Crystal record: TaCr2S6 (P-31m)

This crystal was derived from TaS2 (P-3m1) by replacing 66.7% of the Ta by Cr in an ordered pattern.

How was it computed?
The geometry is from r2SCAN+D3(BJ) (VASP, 450 eV cutoff) under symmetry constraints. Single-point runs followed with the hybrid HSE06+D3(BJ) (VASP). Values from rev-vdW-DF2 (VASP) follow a separate relaxation.

Computing times, on virtual CPUs of a shared AMD EPYC server
Method | k-points | One run
r2SCAN+D3(BJ) (VASP) | 7×7×6 | not given
rev-vdW-DF2 (VASP) | 7×7×6 | not given
r2SCAN (VASP) | 7×7×6 | not given
SCAN+rVV10 (VASP) | 7×7×6 | not given
HSE06+D3(BJ) (VASP) | 6×6×6 | not given
PBEsol+DMFT (w2dynamics) | 6×6×6 | 9.4 min on 8 CPUs
One run is the wall time to compute the 9-atom cell from scratch, at fixed geometry with those k-points, plus any analysis of its bands, orbitals and charges, which differs between methods. HSE06+D3(BJ) (VASP) takes its exact exchange from every second k-point along each axis. DMFT's k-points and times are for primitive cells, which can have fewer atoms, and one run covers its bands and all the iterations of its loop.

r2SCAN+D3(BJ) tends to overstate a metal's moments. The formation energy's elemental references include the S8 molecule. HSE06+D3(BJ) tends to make a metal's bands too wide and its moments too large, so a GGA is often nearer to measurement. The density of states is a broadened average over interpolated bands, and can be 20% or more from the value at the Fermi level itself. The spins were started parallel, and another order may lie lower.

Where are the atoms?
The crystal is trigonal, P-31m (No. 162), with a = 5.846 Å, c = 5.671 Å. Its sites are S 6k (0, 0.3409, 0.247); Cr 2c (1/3, 2/3, 0); Ta 1a (0, 0, 0).

What does the calculation predict?
Formation energy (eV/atom): r2SCAN+D3(BJ) gives −1.028, rev-vdW-DF2 gives −0.884
Spin moment per atom (μB): r2SCAN+D3(BJ) gives 0.56, HSE06+D3(BJ) gives 0.58, rev-vdW-DF2 gives 0.56
Volume per atom (Å³): r2SCAN+D3(BJ) gives 18.65, rev-vdW-DF2 gives 18.24
Density of states within 0.4 eV of E_F (states/eV per atom): r2SCAN+D3(BJ) gives 0.38, HSE06+D3(BJ) gives 0.25, rev-vdW-DF2 gives 0.47

It has no band gap in r2SCAN+D3(BJ), and the states at the Fermi level are mainly S p and Cr d. It has none in HSE06+D3(BJ) either. Dynamical mean-field theory (PBEsol+DMFT in w2dynamics; U = 4.5 eV and J = 0.7 eV on Cr d; a static U of 3 eV on S p) describes the paramagnet at 600 K. Such results depend on U and J, and some true Mott insulators stay metals. The paramagnet is a metal whose carriers scatter strongly off the large moments of Cr, so no mass enhancement is given. It has unscreened d moments of up to 2.7 μB.